Computed properties of Y2NBr3 (Ibam)

The starting structure is that of La2NCl3 (Ibam), with La replaced by Y and Cl replaced by Br.

Method
r2SCAN: meta-GGA DFT (VASP), gave the structure
PBE0@PBE: hybrid DFT (GPAW), at the r2SCAN geometry
PBEsol: plane-wave DFT (VASP), relaxed for itself
SevenNet-l3i5: machine-learned potential, relaxed for itself

Computing times, on virtual CPUs of a shared Intel Xeon server
Method | k-points | One run
r2SCAN (VASP) | 5×5×5 | not given
PBEsol (VASP) | 5×5×5 | not given
rSCAN (Quantum ESPRESSO) | 5×5×5 | 22 min on 8 CPUs
PBE0@PBE (GPAW) | 3×3×3 | not given
SevenNet-l3i5 | n/a | under 1 s on 1 CPU
One run is the wall time to compute the 12-atom cell from scratch, at fixed geometry with those k-points, plus any analysis of its bands, orbitals and charges, which differs between methods.

A machine-learned potential finds that this structure, once disturbed, distorts and gains at least 50 meV per atom. The formation energy's elemental references include the Br2 molecule.

Properties
Property | r2SCAN | PBE0@PBE | PBEsol | SevenNet-l3i5
Band gap (eV) | 3.38 | 4.89 | 2.73 | n/a
Formation energy (eV/atom) | −2.187 | n/a | −1.979 | −1.873
Volume per atom (Å³) | 24.42 | n/a | 23.50 | 24.98
Harmonic-mean electron mass (m_e) | 1.269 | n/a | 1.020 | n/a
Harmonic-mean hole mass (m_e) | 0.67 | n/a | 0.60 | n/a

In r2SCAN the gap is indirect; the valence edge is mainly Br p; the conduction edge is mainly Y d.

Stability
At 0 K, SevenNet-l3i5 finds it unstable, with imaginary vibration at the zone centre (down to 44i cm⁻¹).

Structure
data_Y2NBr3
_symmetry_space_group_name_H-M 'Ibam'
_symmetry_Int_Tables_number 72
_cell_length_a 6.991
_cell_length_b 13.421
_cell_length_c 6.245
_cell_angle_alpha 90
_cell_angle_beta 90
_cell_angle_gamma 90
loop_
_atom_site_label
_atom_site_fract_x
_atom_site_fract_y
_atom_site_fract_z
N1 0 0 0.25
Br1 0 0.5 0.25
Br2 0.3305 0.2918 0
Y1 0.1629 0.0869 0

Y has 4 Br at 2.84 to 3.06 and 2 N at 2.26 Å.